Relaxed structures: Ti4AuGaC2

Films of Ti4AuGaC2 with (11-20) faces were cut to different thicknesses. Each has the bulk's composition, and bare surfaces. The in-plane lattice was held at the bulk's, and all atoms relaxed.

The (11-20) surface of Ti4AuGaC2 (P-6m2), 4.6 Å film, relaxed in r2SCAN:
24
Lattice="13.4983 0 0 0 5.307 0 0 0 16.0359" pbc="T T F"
Au 0 2.588 6.314
C 3.283 4.38 6.537
C 10.215 4.38 6.537
Ti 2.19 0.721 6.586
Ti 11.308 0.721 6.586
Ga 6.749 1.094 6.67
Ti 4.525 2.769 6.667
Ti 8.973 2.769 6.667
C 3.29 1.752 8.018
C 10.208 1.752 8.018
Ti 2.137 3.51 8.018
Ti 11.361 3.51 8.018
Ga 6.749 3.763 8.018
Au 0 5.257 8.018
Ti 4.49 5.301 8.018
Ti 9.009 5.301 8.018
Ga 6.749 1.094 9.366
Ti 4.525 2.769 9.369
Ti 8.973 2.769 9.369
Ti 2.19 0.721 9.45
Ti 11.308 0.721 9.45
C 3.283 4.38 9.499
C 10.215 4.38 9.499
Au 0 2.588 9.721

The (11-20) surface of Ti4AuGaC2 (P-6m2), 4.6 Å film, relaxed in PBEsol:
24
Lattice="13.4406 0 0 0 5.2582 0 0 0 16.0359" pbc="T T F"
Au 0 2.587 6.418
C 3.29 4.345 6.544
C 10.151 4.345 6.544
Ti 2.187 0.73 6.603
Ti 11.253 0.73 6.603
Ga 6.72 1.061 6.674
Ti 4.509 2.734 6.666
Ti 8.932 2.734 6.666
C 3.301 1.731 8.018
C 10.14 1.731 8.018
Ti 2.143 3.475 8.018
Ti 11.298 3.475 8.018
Ga 6.72 3.701 8.018
Au 0 5.222 8.018
Ti 4.477 5.245 8.018
Ti 8.964 5.245 8.018
Ti 2.187 0.73 9.433
Ti 11.253 0.73 9.433
Ga 6.72 1.061 9.362
Ti 4.509 2.734 9.37
Ti 8.932 2.734 9.37
C 3.29 4.345 9.492
C 10.151 4.345 9.492
Au 0 2.587 9.618

The (11-20) surface of Ti4AuGaC2 (P-6m2), 6.1 Å film, relaxed in r2SCAN:
32
Lattice="13.4983 0 0 0 5.307 0 0 0 17.5538" pbc="T T F"
Ti 2.213 0.681 6.545
Ti 11.285 0.681 6.545
Au 0 2.548 6.511
C 3.383 4.402 6.533
C 10.115 4.402 6.533
Ti 4.504 2.75 6.586
Ti 8.994 2.75 6.586
Ga 6.749 1.208 6.971
Ga 6.749 3.708 7.847
Au 0 5.223 7.837
C 3.312 1.745 7.92
C 10.186 1.745 7.92
Ti 2.207 3.546 8.046
Ti 11.291 3.546 8.046
Ti 4.517 5.297 8.049
Ti 8.981 5.297 8.049
Ti 2.207 0.893 9.508
Ti 11.291 0.893 9.508
Ti 4.517 2.644 9.505
Ti 8.981 2.644 9.505
C 3.312 4.399 9.633
C 10.186 4.399 9.633
Ga 6.749 1.055 9.707
Au 0 2.57 9.717
Ga 6.749 3.861 10.582
Ti 4.504 0.097 10.968
Ti 8.994 0.097 10.968
C 3.383 1.749 11.021
C 10.115 1.749 11.021
Ti 2.213 3.335 11.009
Ti 11.285 3.335 11.009
Au 0 5.202 11.042

The (11-20) surface of Ti4AuGaC2 (P-6m2), 6.1 Å film, relaxed in PBEsol:
32
Lattice="13.4406 0 0 0 5.2582 0 0 0 17.5538" pbc="T T F"
C 3.393 4.368 6.545
C 10.048 4.368 6.545
Ti 2.22 0.693 6.567
Ti 11.22 0.693 6.567
Ti 4.49 2.714 6.583
Ti 8.951 2.714 6.583
Au 0 2.504 6.687
Ga 6.72 1.183 6.988
Ga 6.72 3.668 7.842
Au 0 5.172 7.839
C 3.324 1.732 7.935
C 10.117 1.732 7.935
Ti 2.219 3.522 8.051
Ti 11.222 3.522 8.051
Ti 4.509 5.247 8.059
Ti 8.931 5.247 8.059
Ti 2.219 0.893 9.503
Ti 11.222 0.893 9.503
Ti 4.509 2.618 9.495
Ti 8.931 2.618 9.495
C 3.324 4.361 9.619
C 10.117 4.361 9.619
Ga 6.72 1.039 9.712
Au 0 2.543 9.714
Ga 6.72 3.812 10.566
Au 0 5.133 10.867
Ti 4.49 0.084 10.971
Ti 8.951 0.084 10.971
C 3.393 1.739 11.009
C 10.048 1.739 11.009
Ti 2.22 3.322 10.987
Ti 11.22 3.322 10.987

The (11-20) surface of Ti4AuGaC2 (P-6m2), 7.6 Å film, relaxed in r2SCAN:
40
Lattice="13.4983 0 0 0 5.307 0 0 0 19.0717" pbc="T T F"
Au 0 2.68 6.251
C 3.296 4.409 6.537
C 10.203 4.409 6.537
Ti 2.088 0.708 6.609
Ti 11.41 0.708 6.609
Ti 4.506 2.787 6.618
Ti 8.993 2.787 6.618
Ga 6.749 1.194 6.938
C 3.313 1.749 7.911
C 10.185 1.749 7.911
Ti 2.165 3.509 8.027
Ti 11.333 3.509 8.027
Ga 6.749 3.69 7.997
Au 0 5.22 8.034
Ti 4.482 5.299 7.995
Ti 9.017 5.299 7.995
Ga 6.749 0.796 9.536
Ti 2.232 0.878 9.536
Ti 11.266 0.878 9.536
Au 0 2.533 9.536
Ti 4.529 2.63 9.536
Ti 8.969 2.63 9.536
C 3.351 4.386 9.536
C 10.147 4.386 9.536
Ti 2.165 3.509 11.044
Ti 11.333 3.509 11.044
Au 0 5.22 11.038
Ga 6.749 3.69 11.074
Ti 4.482 5.299 11.077
Ti 9.017 5.299 11.077
C 3.313 1.749 11.16
C 10.185 1.749 11.16
Ga 6.749 1.194 12.133
Ti 2.088 0.708 12.462
Ti 11.41 0.708 12.462
Ti 4.506 2.787 12.454
Ti 8.993 2.787 12.454
C 3.296 4.409 12.535
C 10.203 4.409 12.535
Au 0 2.68 12.821

The (11-20) surface of Ti4AuGaC2 (P-6m2), 7.6 Å film, relaxed in PBEsol:
40
Lattice="13.4406 0 0 0 5.2582 0 0 0 19.0717" pbc="T T F"
Au 0 2.697 6.389
Ti 2.093 0.719 6.643
Ti 11.348 0.719 6.643
Ti 4.484 2.744 6.619
Ti 8.957 2.744 6.619
C 3.297 4.371 6.553
C 10.144 4.371 6.553
Ga 6.72 1.157 6.938
C 3.32 1.731 7.941
C 10.121 1.731 7.941
Ti 2.171 3.478 8.033
Ti 11.27 3.478 8.033
Ga 6.72 3.637 7.988
Ti 4.474 5.243 8
Ti 8.967 5.243 8
Au 0 5.188 8.06
Ga 6.72 0.781 9.536
Ti 2.235 0.865 9.536
Ti 11.205 0.865 9.536
Au 0 2.521 9.536
Ti 4.517 2.602 9.536
Ti 8.923 2.602 9.536
C 3.354 4.345 9.536
C 10.087 4.345 9.536
Ti 2.171 3.478 11.038
Ti 11.27 3.478 11.038
Au 0 5.188 11.012
C 3.32 1.731 11.13
C 10.121 1.731 11.13
Ga 6.72 3.637 11.084
Ti 4.474 5.243 11.071
Ti 8.967 5.243 11.071
Ga 6.72 1.157 12.134
Ti 2.093 0.719 12.429
Ti 11.348 0.719 12.429
Ti 4.484 2.744 12.452
Ti 8.957 2.744 12.452
C 3.297 4.371 12.519
C 10.144 4.371 12.519
Au 0 2.697 12.682
